Relaxed structures: GeBiSbTe4

In a sheet of GeBiSbTe4, every Sb atom was replaced by Ga or In. Each began in the structure of GeBiSbTe4, and the atoms and the in-plane lattice relaxed within its symmetry.

A sheet of GeBiGaTe4, unstable to distortion according to a learned potential, relaxed in PBEsol (GPAW):
7
Lattice="4.1265 0 0 -2.0633 3.5737 0 0 0 23.8517" pbc="T T F"
Te 0 0 6.627
Ge 2.063 1.191 8.069
Te 0 2.382 10.1
Ga 0 0 11.532
Te 2.063 1.191 13.254
Bi 0 2.382 15.44
Te 0 0 17.268

A sheet of GeBiInTe4, relaxed in PBEsol (GPAW):
7
Lattice="4.231 0 0 -2.1155 3.6641 0 0 0 24.0885" pbc="T T F"
Te 0 0 6.687
Ge 2.116 1.221 8.069
Te 0 2.443 10.101
In 0 0 11.654
Te 2.116 1.221 13.523
Bi 0 2.443 15.647
Te 0 0 17.412

A sheet of GeBiGaTe4, held on the lattice of GeBiSbTe4, relaxed in PBEsol (GPAW):
7
Lattice="4.2194 0 0 -2.1097 3.6541 0 0 0 24.1155" pbc="T T F"
Te 0 0 6.92
Ge 2.11 1.218 8.31
Te 0 2.436 10.28
Ga 0 0 11.662
Te 2.11 1.218 13.364
Bi 0 2.436 15.496
Te 0 0 17.269
